Relaxed structures: Ti6Sn2O

Films of Ti6Sn2O with (111) faces were cut to different thicknesses. Each has the bulk's composition, and bare surfaces. Indices refer to the conventional cell of the ordered crystal (Fm-3m). The in-plane lattice was held at the bulk's, and all atoms relaxed.

Ti6Sn2O (Fm-3m), relaxed in r2SCAN+D3(BJ):
{"group": "Fm-3m", "cell": {"a": 8.272}, "sites": [["O", "4a", 0, 0, 0], ["Sn", "8c", 0.25, 0.25, 0.25], ["Ti", "24e", 0, 0, 0.257]]}

The (111) surface of Ti6Sn2O (Fm-3m), 4.8 Å film, relaxed in r2SCAN:
9
Lattice="5.8857 0 0 -2.9429 5.0972 0 0 0 15.4422" pbc="T T F"
Sn 0 0 6.236
Ti 2.943 0.044 6.632
Ti 1.51 2.527 6.632
Ti 4.376 2.527 6.632
O 0 3.398 7.721
Ti 0 1.655 8.811
Ti -1.51 4.27 8.811
Ti 1.51 4.27 8.811
Sn 2.943 1.699 9.206

The (111) surface of Ti6Sn2O (Fm-3m), 4.8 Å film, relaxed in PBEsol:
9
Lattice="5.8347 0 0 -2.9173 5.053 0 0 0 15.4422" pbc="T T F"
Sn 0 0 6.248
Ti 2.917 0.043 6.639
Ti 1.496 2.505 6.639
Ti 4.338 2.505 6.639
O 0 3.369 7.721
Ti 0 1.641 8.803
Ti -1.496 4.233 8.803
Ti 1.496 4.233 8.803
Sn 2.917 1.684 9.195

The (111) surface of Ti6Sn2O (Fm-3m), 4.8 Å film, relaxed in r2SCAN+D3(BJ):
9
Lattice="5.8492 0 0 -2.9246 5.0656 0 0 0 15.4422" pbc="T T F"
Sn 0 0 6.225
Ti 2.925 0.046 6.627
Ti 1.502 2.51 6.627
Ti 4.347 2.51 6.627
O 0 3.377 7.721
Ti 0 1.643 8.815
Ti -1.502 4.244 8.815
Ti 1.502 4.244 8.815
Sn 2.925 1.689 9.217

The (111) surface of Ti6Sn2O (Fm-3m), 9.5 Å film, relaxed in r2SCAN:
18
Lattice="5.8857 0 0 -2.9429 5.0972 0 0 0 20.2062" pbc="T T F"
Sn 0 0 6.225
Ti -1.456 2.558 6.566
Ti 1.456 2.558 6.566
Ti 0 5.079 6.566
O 0 3.398 7.747
Sn 2.943 1.699 8.884
Ti 0 1.625 8.954
Ti -1.535 4.285 8.954
Ti 1.535 4.285 8.954
Ti 1.407 0.813 11.252
Ti 4.478 0.813 11.252
Sn 0 3.398 11.322
Ti 2.943 3.472 11.252
O 2.943 1.699 12.459
Ti 2.943 0.018 13.641
Ti 1.487 2.54 13.641
Ti 4.399 2.54 13.641
Sn 0 0 13.981

The (111) surface of Ti6Sn2O (Fm-3m), 9.5 Å film, relaxed in PBEsol:
18
Lattice="5.8347 0 0 -2.9173 5.053 0 0 0 20.2062" pbc="T T F"
Sn 0 0 6.24
Ti -1.454 2.529 6.605
Ti 1.454 2.529 6.605
Ti 0 5.047 6.605
O 0 3.369 7.757
Sn 2.917 1.684 8.909
Ti 0 1.619 8.955
Ti -1.515 4.243 8.955
Ti 1.515 4.243 8.955
Ti 1.402 0.809 11.251
Ti 4.433 0.809 11.251
Sn 0 3.369 11.297
Ti 2.917 3.434 11.251
O 2.917 1.684 12.449
Ti 2.917 0.006 13.601
Ti 1.464 2.524 13.601
Ti 4.371 2.524 13.601
Sn 0 0 13.966

The (111) surface of Ti6Sn2O (Fm-3m), 9.5 Å film, relaxed in r2SCAN+D3(BJ):
18
Lattice="5.8492 0 0 -2.9246 5.0656 0 0 0 20.2062" pbc="T T F"
Sn 0 0 6.221
Ti -1.451 2.539 6.569
Ti 1.451 2.539 6.569
Ti 0 5.053 6.569
O 0 3.377 7.749
Sn 2.925 1.689 8.89
Ti 0 1.616 8.959
Ti -1.525 4.257 8.959
Ti 1.525 4.257 8.959
Ti 1.4 0.808 11.247
Ti 4.45 0.808 11.247
Ti 2.925 3.449 11.247
Sn 0 3.377 11.316
O 2.925 1.689 12.457
Ti 2.925 0.013 13.637
Ti 1.473 2.526 13.637
Ti 4.376 2.526 13.637
Sn 0 0 13.985

The (111) surface of Ti6Sn2O (Fm-3m), 14.3 Å film, relaxed in r2SCAN:
27
Lattice="5.8857 0 0 -2.9429 5.0972 0 0 0 24.9701" pbc="T T F"
Sn 0 0 6.211
Ti -1.456 2.557 6.559
Ti 1.456 2.557 6.559
Ti 0 5.08 6.559
O 0 3.398 7.726
Ti 0 1.63 8.93
Sn 2.943 1.699 8.859
Ti -1.531 4.282 8.93
Ti 1.531 4.282 8.93
Ti 1.431 0.826 11.23
Ti 4.455 0.826 11.23
Ti 2.943 3.445 11.23
Sn 0 3.398 11.29
O 2.943 1.699 12.485
Sn 0 0 13.68
Ti -1.431 2.572 13.74
Ti 1.431 2.572 13.74
Ti 0 5.05 13.74
Ti 0 1.768 16.04
Ti -1.412 4.213 16.04
Ti 1.412 4.213 16.04
Sn 2.943 1.699 16.111
O 0 0 17.245
Ti 1.456 0.841 18.411
Ti 4.43 0.841 18.411
Ti 2.943 3.416 18.411
Sn 0 3.398 18.76

The (111) surface of Ti6Sn2O (Fm-3m), 14.3 Å film, relaxed in PBEsol:
27
Lattice="5.8347 0 0 -2.9173 5.053 0 0 0 24.9701" pbc="T T F"
Sn 0 0 6.249
Ti -1.452 2.53 6.611
Ti 1.452 2.53 6.611
Ti 0 5.046 6.611
O 0 3.369 7.756
Sn 2.917 1.684 8.9
Ti 0 1.625 8.956
Ti -1.51 4.24 8.956
Ti 1.51 4.24 8.956
Ti 1.421 0.821 11.25
Ti 4.413 0.821 11.25
Ti 2.917 3.412 11.25
Sn 0 3.369 11.297
O 2.917 1.684 12.485
Sn 0 0 13.674
Ti -1.421 2.548 13.72
Ti 1.421 2.548 13.72
Ti 0 5.01 13.72
Ti 0 1.744 16.014
Ti -1.407 4.181 16.014
Ti 1.407 4.181 16.014
Sn 2.917 1.684 16.07
O 0 0 17.214
Ti 1.452 0.838 18.359
Ti 4.382 0.838 18.359
Ti 2.917 3.376 18.359
Sn 0 3.369 18.721

The (111) surface of Ti6Sn2O (Fm-3m), 14.3 Å film, relaxed in r2SCAN+D3(BJ):
27
Lattice="5.8492 0 0 -2.9246 5.0656 0 0 0 24.9701" pbc="T T F"
Sn 0 0 6.221
Ti -1.451 2.539 6.575
Ti 1.451 2.539 6.575
Ti 0 5.053 6.575
O 0 3.377 7.742
Ti 0 1.621 8.948
Sn 2.925 1.689 8.878
Ti -1.521 4.255 8.948
Ti 1.521 4.255 8.948
Ti 1.422 0.821 11.238
Ti 4.427 0.821 11.238
Ti 2.925 3.424 11.238
Sn 0 3.377 11.296
O 2.925 1.689 12.485
Sn 0 0 13.674
Ti -1.422 2.556 13.732
Ti 1.422 2.556 13.732
Ti 0 5.019 13.732
Ti 0 1.756 16.022
Ti -1.404 4.188 16.022
Ti 1.404 4.188 16.022
Sn 2.925 1.689 16.092
O 0 0 17.229
Ti 1.451 0.838 18.395
Ti 4.398 0.838 18.395
Ti 2.925 3.39 18.395
Sn 0 3.377 18.749

The (111) surface of Ti6Sn2O (Fm-3m), 19.1 Å film, relaxed in r2SCAN:
36
Lattice="5.8857 0 0 -2.9429 5.0972 0 0 0 29.7341" pbc="T T F"
Sn 0 0 6.194
Ti -1.457 2.557 6.545
Ti 1.457 2.557 6.545
Ti 0 5.081 6.545
O 0 3.398 7.71
Sn 2.943 1.699 8.846
Ti 0 1.629 8.909
Ti -1.532 4.283 8.909
Ti 1.532 4.283 8.909
Ti 1.432 0.827 11.217
Ti 4.454 0.827 11.217
Ti 2.943 3.443 11.217
Sn 0 3.398 11.273
O 2.943 1.699 12.463
Sn 0 0 13.647
Ti -1.437 2.568 13.717
Ti 1.437 2.568 13.717
Ti 0 5.058 13.717
Ti 0 1.738 16.017
Ti -1.437 4.228 16.017
Ti 1.437 4.228 16.017
Sn 2.943 1.699 16.087
O 0 0 17.271
Ti 1.511 0.872 18.517
Ti 4.375 0.872 18.517
Sn 0 3.398 18.461
Ti 2.943 3.353 18.517
Ti 2.943 0.07 20.825
Ti 1.532 2.514 20.825
Ti 4.354 2.514 20.825
Sn 0 0 20.888
O 0 3.398 22.024
Ti 0 1.716 23.189
Ti -1.457 4.239 23.189
Ti 1.457 4.239 23.189
Sn 2.943 1.699 23.54

The (111) surface of Ti6Sn2O (Fm-3m), 19.1 Å film, relaxed in PBEsol:
36
Lattice="5.8347 0 0 -2.9173 5.053 0 0 0 29.7341" pbc="T T F"
Sn 0 0 6.253
Ti -1.452 2.53 6.615
Ti 1.452 2.53 6.615
Ti 0 5.045 6.615
O 0 3.369 7.76
Sn 2.917 1.684 8.904
Ti 0 1.625 8.957
Ti -1.51 4.241 8.957
Ti 1.51 4.241 8.957
Ti 1.421 0.821 11.255
Ti 4.413 0.821 11.255
Sn 0 3.369 11.299
Ti 2.917 3.412 11.255
O 2.917 1.684 12.483
Sn 0 0 13.665
Ti -1.426 2.545 13.717
Ti 1.426 2.545 13.717
Ti 0 5.016 13.717
Ti 0 1.722 16.017
Ti -1.426 4.192 16.017
Ti 1.426 4.192 16.017
Sn 2.917 1.684 16.069
O 0 0 17.251
Sn 0 3.369 18.435
Ti 1.496 0.864 18.479
Ti 4.339 0.864 18.479
Ti 2.917 3.326 18.479
Sn 0 0 20.83
Ti 2.917 0.059 20.777
Ti 1.51 2.497 20.777
Ti 4.325 2.497 20.777
O 0 3.369 21.974
Ti 0 1.692 23.119
Ti -1.452 4.207 23.119
Ti 1.452 4.207 23.119
Sn 2.917 1.684 23.481

The (111) surface of Ti6Sn2O (Fm-3m), 19.1 Å film, relaxed in r2SCAN+D3(BJ):
36
Lattice="5.8492 0 0 -2.9246 5.0656 0 0 0 29.7341" pbc="T T F"
Sn 0 0 6.22
Ti -1.452 2.539 6.575
Ti 1.452 2.539 6.575
Ti 0 5.054 6.575
O 0 3.377 7.741
Ti 0 1.62 8.943
Sn 2.925 1.689 8.879
Ti -1.521 4.255 8.943
Ti 1.521 4.255 8.943
Ti 1.422 0.821 11.239
Ti 4.427 0.821 11.239
Ti 2.925 3.423 11.239
Sn 0 3.377 11.293
O 2.925 1.689 12.477
Sn 0 0 13.656
Ti -1.427 2.553 13.723
Ti 1.427 2.553 13.723
Ti 0 5.025 13.723
Ti 0 1.729 16.011
Ti -1.427 4.201 16.011
Ti 1.427 4.201 16.011
Sn 2.925 1.689 16.078
O 0 0 17.258
Sn 0 3.377 18.441
Ti 1.502 0.867 18.495
Ti 4.347 0.867 18.495
Ti 2.925 3.331 18.495
Ti 2.925 0.068 20.791
Ti 1.521 2.499 20.791
Ti 4.328 2.499 20.791
Sn 0 0 20.855
O 0 3.377 21.993
Ti 0 1.7 23.159
Ti -1.452 4.215 23.159
Ti 1.452 4.215 23.159
Sn 2.925 1.689 23.514
